Computed properties of FeCo2Si6 (P-3m1)

The starting structure is that of CoSi2 (Fm-3m), with 1/3 of the Co replaced by Fe in one ordered arrangement.

How was it computed?
The geometry is from PBEsol (VASP, 450 eV cutoff) under symmetry constraints. Values from the machine-learned potential PET-OMat-S follow a separate relaxation.

Computing times, on virtual CPUs of a shared server
Method | k-points | One run
PBEsol (VASP) | 10×10×4 | 88 s on 1 CPU
PET-OMat-S | n/a | under 1 s on 1 CPU
One run is the wall time to compute the 9-atom cell from scratch, at fixed geometry with those k-points, plus any analysis of its bands, orbitals and charges, which differs between methods.

The density of states is a broadened average over interpolated bands, and can be 20% or more from the value at the Fermi level itself. PBEsol: This metal's shear constants change too much with the k-mesh or smearing to give. The properties listed below are for a state with no moment on Co or Fe.

Where are the atoms?
{"space_group": "P-3m1 (No. 164)", "abc_angstrom": [3.758, 3.758, 9.249], "angles": [90, 90, 120], "sites": [["Si", "2d", 0.6667, 0.3333, 0.4146], ["Si", "2c", 0, 0, 0.2507], ["Si", "2d", 0.3333, 0.6667, 0.0842], ["Fe", "1b", 0, 0, 0.5], ["Co", "2d", 0.6667, 0.3333, 0.164]]}

What does the calculation predict?
Property | PBEsol | PET-OMat-S
Formation energy (eV/atom) | −0.517 | −0.378
Volume per atom (Å³) | 12.57 | 12.94
Bulk modulus (GPa) | 193 | 143
Density of states at E_F (states/eV per atom) | 0.52 | n/a
Highest phonon at Γ (cm⁻¹) | 386 | 356

It has no band gap in PBEsol, and the states at the Fermi level are mainly Fe d and Co d.

What is known of its stability?
At 0 K, PBEsol finds no imaginary vibration at the zone centre.